Relaxed structures: NbSi3C4

In NbSi3C4, one C atom in 16 (site 2 of 4) was replaced by B, N or P. All runs used one cell of 32 atoms, in which the atoms and the lattice relaxed.

B substituting for C (site 2 of 4) in NbSi3C4 (P3m1), 1 in 16, relaxed in r2SCAN:
{"group": "P3m1", "cell": {"a": 6.292, "c": 10.656}, "sites": [["B", "1a", 0, 0, 0.7368], ["C", "1b", "1/3", "2/3", 0.0175], ["C", "1b", "1/3", "2/3", 0.4903], ["C", "1c", "2/3", "1/3", 0.2573], ["C", "3d", 0.0004, 0.5002, 0.7238], ["C", "3d", 0.1668, 0.3336, 0.2559], ["C", "3d", 0.3336, 0.1668, 0.4911], ["C", "3d", 0.3342, 0.1671, 0.0226], ["Nb", "1b", "1/3", "2/3", 0.8065], ["Nb", "3d", 0.3471, 0.1735, 0.821], ["Si", "1a", 0, 0, 0.5484], ["Si", "1b", "1/3", "2/3", 0.3112], ["Si", "1c", "2/3", "1/3", 0.0773], ["Si", "3d", 0.0004, 0.5002, 0.5477], ["Si", "3d", 0.1677, 0.3354, 0.0751], ["Si", "3d", 0.3332, 0.1666, 0.3116]]}

B substituting for C (site 2 of 4) in NbSi3C4 (P3m1), 1 in 16, relaxed in PBEsol:
{"group": "P3m1", "cell": {"a": 6.275, "c": 10.638}, "sites": [["B", "1a", 0, 0, 0.7366], ["C", "1b", "1/3", "2/3", 0.0171], ["C", "1b", "1/3", "2/3", 0.4905], ["C", "1c", "2/3", "1/3", 0.257], ["C", "3d", 0.1668, 0.3336, 0.2557], ["C", "3d", 0.3337, 0.1668, 0.4911], ["C", "3d", 0.334, 0.167, 0.0222], ["C", "3d", 0.5, 0, 0.7245], ["Nb", "1b", "1/3", "2/3", 0.8082], ["Nb", "3d", 0.3472, 0.1736, 0.8218], ["Si", "1a", 0, 0, 0.5479], ["Si", "1b", "1/3", "2/3", 0.3111], ["Si", "1c", "2/3", "1/3", 0.0768], ["Si", "3d", 0.0003, 0.5001, 0.5478], ["Si", "3d", 0.1679, 0.3359, 0.0746], ["Si", "3d", 0.3331, 0.1666, 0.3113]]}

N substituting for C (site 2 of 4) in NbSi3C4 (P3m1), 1 in 16, relaxed in r2SCAN:
{"group": "P3m1", "cell": {"a": 6.28, "c": 10.565}, "sites": [["C", "1b", "1/3", "2/3", 0.0199], ["C", "1b", "1/3", "2/3", 0.4998], ["C", "1c", "2/3", "1/3", 0.2552], ["C", "3d", 0.1672, 0.3344, 0.2574], ["C", "3d", 0.334, 0.167, 0.0205], ["C", "3d", 0.3355, 0.1678, 0.492], ["C", "3d", 0.5056, 0.0112, 0.7338], ["N", "1a", 0, 0, 0.7042], ["Nb", "1b", "1/3", "2/3", 0.818], ["Nb", "3d", 0.3059, 0.153, 0.8138], ["Si", "1a", 0, 0, 0.5398], ["Si", "1b", "1/3", "2/3", 0.3146], ["Si", "1c", "2/3", "1/3", 0.0742], ["Si", "3d", 0.1658, 0.3315, 0.0735], ["Si", "3d", 0.335, 0.1675, 0.3109], ["Si", "3d", 0.5017, 0.0033, 0.5535]]}

N substituting for C (site 2 of 4) in NbSi3C4 (P3m1), 1 in 16, relaxed in PBEsol:
{"group": "P3m1", "cell": {"a": 6.268, "c": 10.538}, "sites": [["C", "1b", "1/3", "2/3", 0.0192], ["C", "1b", "1/3", "2/3", 0.5001], ["C", "1c", "2/3", "1/3", 0.255], ["C", "3d", 0.1673, 0.3346, 0.2573], ["C", "3d", 0.3337, 0.1669, 0.0198], ["C", "3d", 0.3355, 0.1678, 0.4922], ["C", "3d", 0.5054, 0.0108, 0.7343], ["N", "1a", 0, 0, 0.7062], ["Nb", "1b", "1/3", "2/3", 0.8178], ["Nb", "3d", 0.3078, 0.1539, 0.8142], ["Si", "1a", 0, 0, 0.5402], ["Si", "1b", "1/3", "2/3", 0.3146], ["Si", "1c", "2/3", "1/3", 0.0733], ["Si", "3d", 0.1658, 0.3317, 0.0732], ["Si", "3d", 0.3349, 0.1675, 0.3106], ["Si", "3d", 0.5017, 0.0035, 0.5537]]}

P substituting for C (site 2 of 4) in NbSi3C4 (P3m1), 1 in 16, relaxed in r2SCAN:
{"group": "P3m1", "cell": {"a": 6.273, "c": 10.922}, "sites": [["C", "1b", "1/3", "2/3", 0.0169], ["C", "1b", "1/3", "2/3", 0.4876], ["C", "1c", "2/3", "1/3", 0.2553], ["C", "3d", 0.004, 0.502, 0.7202], ["C", "3d", 0.1676, 0.3352, 0.2559], ["C", "3d", 0.3323, 0.1662, 0.0306], ["C", "3d", 0.3378, 0.1689, 0.4841], ["Nb", "1b", "1/3", "2/3", 0.8038], ["Nb", "3d", 0.3747, 0.1874, 0.8363], ["P", "1a", 0, 0, 0.723], ["Si", "1a", 0, 0, 0.5239], ["Si", "1b", "1/3", "2/3", 0.3131], ["Si", "1c", "2/3", "1/3", 0.0819], ["Si", "3d", 0.0009, 0.5005, 0.5463], ["Si", "3d", 0.1683, 0.3365, 0.0793], ["Si", "3d", 0.3357, 0.1678, 0.3094]]}

P substituting for C (site 2 of 4) in NbSi3C4 (P3m1), 1 in 16, relaxed in PBEsol:
{"group": "P3m1", "cell": {"a": 6.248, "c": 10.914}, "sites": [["C", "1b", "1/3", "2/3", 0.0165], ["C", "1b", "1/3", "2/3", 0.4881], ["C", "1c", "2/3", "1/3", 0.2544], ["C", "3d", 0.0024, 0.5012, 0.721], ["C", "3d", 0.1676, 0.3353, 0.2558], ["C", "3d", 0.3319, 0.1659, 0.0304], ["C", "3d", 0.3387, 0.1693, 0.4838], ["Nb", "1b", "1/3", "2/3", 0.8063], ["Nb", "3d", 0.3731, 0.1866, 0.8373], ["P", "1a", 0, 0, 0.7215], ["Si", "1a", 0, 0, 0.5218], ["Si", "1b", "1/3", "2/3", 0.3134], ["Si", "1c", "2/3", "1/3", 0.0808], ["Si", "3d", 0.0008, 0.5004, 0.5467], ["Si", "3d", 0.1687, 0.3373, 0.0792], ["Si", "3d", 0.3358, 0.1679, 0.3089]]}
